Relaxed structures: Ni3Sn

In Ni3Sn, one Sn atom in 8 was replaced by Ca or Y. All runs used one cell of 32 atoms, in which the atoms and the lattice relaxed.

Ni3Sn (Pm-3m), relaxed in HSE12:
{"group": "Pm-3m", "cell": {"a": 3.674}, "sites": [["Ni", "3c", 0, 0.5, 0.5], ["Sn", "1a", 0, 0, 0]]}

Ca substituting for Sn in Ni3Sn (Pm-3m), 1 in 8, relaxed in r2SCAN:
{"group": "Pm-3m", "cell": {"a": 7.403}, "sites": [["Ca", "1a", 0, 0, 0], ["Ni", "12i", 0, 0.2559, 0.2559], ["Ni", "12j", 0.2511, 0.2511, 0.5], ["Sn", "1b", 0.5, 0.5, 0.5], ["Sn", "3c", 0, 0.5, 0.5], ["Sn", "3d", 0, 0, 0.5]]}

Ca substituting for Sn in Ni3Sn (Pm-3m), 1 in 8, relaxed in PBEsol:
{"group": "Pm-3m", "cell": {"a": 7.378}, "sites": [["Ca", "1a", 0, 0, 0], ["Ni", "12i", 0, 0.2554, 0.2554], ["Ni", "12j", 0.251, 0.251, 0.5], ["Sn", "1b", 0.5, 0.5, 0.5], ["Sn", "3c", 0, 0.5, 0.5], ["Sn", "3d", 0, 0, 0.5]]}

Ca substituting for Sn in Ni3Sn (Pm-3m), 1 in 8, relaxed in r2SCAN+SOC:
{"group": "Pm-3m", "cell": {"a": 7.403}, "sites": [["Ca", "1a", 0, 0, 0], ["Ni", "12i", 0, 0.2559, 0.2559], ["Ni", "12j", 0.2512, 0.2512, 0.5], ["Sn", "1b", 0.5, 0.5, 0.5], ["Sn", "3c", 0, 0.5, 0.5], ["Sn", "3d", 0, 0, 0.5]]}

Ca substituting for Sn in Ni3Sn (Pm-3m), 1 in 8, relaxed in HSE06:
{"group": "Pm-3m", "cell": {"a": 7.4}, "sites": [["Ca", "1a", 0, 0, 0], ["Ni", "12i", 0, 0.2566, 0.2566], ["Ni", "12j", 0.2512, 0.2512, 0.5], ["Sn", "1b", 0.5, 0.5, 0.5], ["Sn", "3c", 0, 0.5, 0.5], ["Sn", "3d", 0, 0, 0.5]]}

Ca substituting for Sn in Ni3Sn (Pm-3m), 1 in 8, relaxed in HSE12:
{"group": "Pm-3m", "cell": {"a": 7.38}, "sites": [["Ca", "1a", 0, 0, 0], ["Ni", "12i", 0, 0.2568, 0.2568], ["Ni", "12j", 0.2512, 0.2512, 0.5], ["Sn", "1b", 0.5, 0.5, 0.5], ["Sn", "3c", 0, 0.5, 0.5], ["Sn", "3d", 0, 0, 0.5]]}

Y substituting for Sn in Ni3Sn (Pm-3m), 1 in 8, relaxed in r2SCAN:
{"group": "Pm-3m", "cell": {"a": 7.409}, "sites": [["Ni", "12i", 0, 0.2557, 0.2557], ["Ni", "12j", 0.2512, 0.2512, 0.5], ["Sn", "1b", 0.5, 0.5, 0.5], ["Sn", "3c", 0, 0.5, 0.5], ["Sn", "3d", 0, 0, 0.5], ["Y", "1a", 0, 0, 0]]}

Y substituting for Sn in Ni3Sn (Pm-3m), 1 in 8, relaxed in PBEsol:
{"group": "Pm-3m", "cell": {"a": 7.384}, "sites": [["Ni", "12i", 0, 0.2551, 0.2551], ["Ni", "12j", 0.2511, 0.2511, 0.5], ["Sn", "1b", 0.5, 0.5, 0.5], ["Sn", "3c", 0, 0.5, 0.5], ["Sn", "3d", 0, 0, 0.5], ["Y", "1a", 0, 0, 0]]}

Y substituting for Sn in Ni3Sn (Pm-3m), 1 in 8, relaxed in r2SCAN+SOC:
{"group": "Pm-3m", "cell": {"a": 7.409}, "sites": [["Ni", "12i", 0, 0.2557, 0.2557], ["Ni", "12j", 0.2512, 0.2512, 0.5], ["Sn", "1b", 0.5, 0.5, 0.5], ["Sn", "3c", 0, 0.5, 0.5], ["Sn", "3d", 0, 0, 0.5], ["Y", "1a", 0, 0, 0]]}

Y substituting for Sn in Ni3Sn (Pm-3m), 1 in 8, relaxed in HSE06:
{"group": "Pm-3m", "cell": {"a": 7.401}, "sites": [["Ni", "12i", 0, 0.2558, 0.2558], ["Ni", "12j", 0.2512, 0.2512, 0.5], ["Sn", "1b", 0.5, 0.5, 0.5], ["Sn", "3c", 0, 0.5, 0.5], ["Sn", "3d", 0, 0, 0.5], ["Y", "1a", 0, 0, 0]]}

Y substituting for Sn in Ni3Sn (Pm-3m), 1 in 8, relaxed in HSE12:
{"group": "Pm-3m", "cell": {"a": 7.382}, "sites": [["Ni", "12i", 0, 0.2558, 0.2558], ["Ni", "12j", 0.2512, 0.2512, 0.5], ["Sn", "1b", 0.5, 0.5, 0.5], ["Sn", "3c", 0, 0.5, 0.5], ["Sn", "3d", 0, 0, 0.5], ["Y", "1a", 0, 0, 0]]}
